Relaxed structures: Pb5SSeTe3

A uniaxial stress strained Pb5SSeTe3 along [001]. Positive strain is tensile. The atoms and the rest of the lattice relaxed, so that the only stress is the imposed one.

Pb5SSeTe3 (I4mm), -1.6% uniaxial strain along [001], relaxed in PBE (Quantum ESPRESSO):
{"group": "I4mm", "cell": {"a": 4.541, "c": 31.438}, "sites": [["Pb", "2a", 0, 0, 0.0941], ["Pb", "2a", 0, 0, 0.2993], ["Pb", "2a", 0, 0, 0.5034], ["Pb", "2a", 0, 0, 0.6976], ["Pb", "2a", 0, 0, 0.9074], ["S", "2a", 0, 0, 0.001], ["Se", "2a", 0, 0, 0.5982], ["Te", "2a", 0, 0, 0.1967], ["Te", "2a", 0, 0, 0.4015], ["Te", "2a", 0, 0, 0.8008]]}

Pb5SSeTe3 (I4mm), -0.8% uniaxial strain along [001], relaxed in PBE (Quantum ESPRESSO):
{"group": "I4mm", "cell": {"a": 4.538, "c": 31.694}, "sites": [["Pb", "2a", 0, 0, 0.0944], ["Pb", "2a", 0, 0, 0.2995], ["Pb", "2a", 0, 0, 0.5036], ["Pb", "2a", 0, 0, 0.6982], ["Pb", "2a", 0, 0, 0.9082], ["S", "2a", 0, 0, 0.0007], ["Se", "2a", 0, 0, 0.5976], ["Te", "2a", 0, 0, 0.1963], ["Te", "2a", 0, 0, 0.4011], ["Te", "2a", 0, 0, 0.8003]]}

Pb5SSeTe3 (I4mm), +0.8% uniaxial strain along [001], relaxed in PBE (Quantum ESPRESSO):
{"group": "I4mm", "cell": {"a": 4.531, "c": 32.205}, "sites": [["Pb", "2a", 0, 0, 0.0957], ["Pb", "2a", 0, 0, 0.3007], ["Pb", "2a", 0, 0, 0.5044], ["Pb", "2a", 0, 0, 0.7], ["Pb", "2a", 0, 0, 0.9111], ["S", "2a", 0, 0, 0], ["Se", "2a", 0, 0, 0.5955], ["Te", "2a", 0, 0, 0.1947], ["Te", "2a", 0, 0, 0.3997], ["Te", "2a", 0, 0, 0.7982]]}

Pb5SSeTe3 (I4mm), +1.6% uniaxial strain along [001], relaxed in PBE (Quantum ESPRESSO):
{"group": "I4mm", "cell": {"a": 4.527, "c": 32.461}, "sites": [["Pb", "2a", 0, 0, 0.0962], ["Pb", "2a", 0, 0, 0.3015], ["Pb", "2a", 0, 0, 0.5047], ["Pb", "2a", 0, 0, 0.7005], ["Pb", "2a", 0, 0, 0.9123], ["S", "2a", 0, 0, 0.9998], ["Se", "2a", 0, 0, 0.5947], ["Te", "2a", 0, 0, 0.1939], ["Te", "2a", 0, 0, 0.3992], ["Te", "2a", 0, 0, 0.7973]]}

Pb5SSeTe3 (I4mm), +1.6% uniaxial strain along [001], other dimensions held, relaxed in PBE (Quantum ESPRESSO):
{"group": "I4mm", "cell": {"a": 4.535, "c": 32.461}, "sites": [["Pb", "2a", 0, 0, 0.0962], ["Pb", "2a", 0, 0, 0.3015], ["Pb", "2a", 0, 0, 0.5047], ["Pb", "2a", 0, 0, 0.7004], ["Pb", "2a", 0, 0, 0.9123], ["S", "2a", 0, 0, 0.9998], ["Se", "2a", 0, 0, 0.5947], ["Te", "2a", 0, 0, 0.1939], ["Te", "2a", 0, 0, 0.3992], ["Te", "2a", 0, 0, 0.7973]]}
